Orthorhombic TaTiSi2 from first principles

This crystal was modelled from ZrTiSi2 (Pmc21; itself made from TiSi by substitution) by replacing Zr by Ta.

The DFT code relaxed the cell in PBEsol, with the DFT code's soft PAW datasets, plane waves to 420 eV, Gaussian smearing of 0.1 eV. A copy was also relaxed with the machine-learned potential PET-OMat-S.

Computing times, on virtual CPUs of a shared Intel Xeon (Granite Rapids) server
Method | k-points | One run
PBEsol | 9×7×5 | 66 s on 1 CPU
r2SCAN | 9×7×5 | 50 s on 1 CPU
PET-OMat-S | n/a | under 1 s on 1 CPU
One run is the wall time to compute the 8-atom cell from scratch, at fixed geometry with those k-points, plus any analysis of its bands, orbitals and charges, which differs between methods.

The density of states is a broadened average over interpolated bands, and can be 20% or more from the value at the Fermi level itself.

{"space_group": "Pmc21 (No. 26)", "abc_angstrom": [3.687, 4.975, 6.422], "angles": [90, 90, 90], "sites": [["Si", "2a", 0, 0.3957, 0.0448], ["Si", "2b", 0.5, 0.112, 0.956], ["Ti", "2b", 0.5, 0.3777, 0.3245], ["Ta", "2a", 0, 0.1212, 0.6746]]}

At 0 K, PET-OMat-S finds no imaginary vibration in a supercell of 64 atoms.

Property | PBEsol | PET-OMat-S
Formation energy (eV/atom) | −0.687 | −0.618
Volume per atom (Å³) | 14.72 | 15.11
Bulk modulus (GPa) | n/a | 174
Density of states at E_F (states/eV per atom) | 0.46 | n/a

It has no band gap in PBEsol, and the states at the Fermi level are mainly Ti d and Ta d. With 12×9×7 k-points in place of 9×7×5, PBEsol gives a density of states at E_F of 0.50 states/eV per atom.